Relaxed structures: BSb

In BSb, one B atom in 16 was replaced by Be or Si. All runs used one cell of 32 atoms, in which the atoms and the lattice relaxed.

Be substituting for B in BSb (F-43m), 1 in 16, relaxed in r2SCAN (VASP):
{"group": "I-43m", "cell": {"a": 10.553}, "sites": [["B", "6b", 0, 0, 0.5], ["B", "24g", 0.0012, 0.2517, 0.2517], ["Be", "2a", 0, 0, 0], ["Sb", "8c", 0.1282, 0.1282, 0.1282], ["Sb", "24g", 0.124, 0.124, 0.6254]]}

Si substituting for B in BSb (F-43m), 1 in 16, spin-polarized, relaxed in r2SCAN (VASP):
{"group": "I-43m", "cell": {"a": 10.608}, "sites": [["B", "6b", 0, 0, 0.5], ["B", "24g", 0.0006, 0.2533, 0.7467], ["Sb", "8c", 0.1375, 0.1375, 0.1375], ["Sb", "24g", 0.1234, 0.1234, 0.6248], ["Si", "2a", 0, 0, 0]]}
